Relaxed structures: LiIO3

In LiIO3, every O atom was replaced by S or Se. Each began in the structure of LiIO3, and the atoms and the lattice relaxed within its symmetry.

LiIO3 (P63), relaxed in PBEsol (VASP):
{"group": "P6_3", "cell": {"a": 5.404, "c": 5.062}, "sites": [["I", "2b", "1/3", "2/3", 0.0084], ["Li", "2a", 0, 0, 0.077], ["O", "6c", 0.0771, 0.7373, 0.835]]}

LiIO3 (P63), relaxed in PBEsol+D3 (SIESTA):
{"group": "P6_3", "cell": {"a": 5.381, "c": 4.892}, "sites": [["I", "2b", "1/3", "2/3", 0.023], ["Li", "2a", 0, 0, 0.0739], ["O", "6c", 0.0568, 0.7236, 0.8312]]}

LiIS3 (P63), unstable to distortion according to a learned potential, relaxed in PBEsol+D3 (SIESTA):
{"group": "P6_3", "cell": {"a": 6.493, "c": 8.534}, "sites": [["I", "2b", "1/3", "2/3", 0.9165], ["Li", "2a", 0, 0, 0.1048], ["S", "6c", 0.0333, 0.2132, 0.3564]]}

LiISe3 (P63), relaxed in PBEsol+D3 (SIESTA):
{"group": "P6_3", "cell": {"a": 6.806, "c": 8.596}, "sites": [["I", "2b", "1/3", "2/3", 0.801], ["Li", "2a", 0, 0, 0.1372], ["Se", "6c", 0.0277, 0.2296, 0.3841]]}
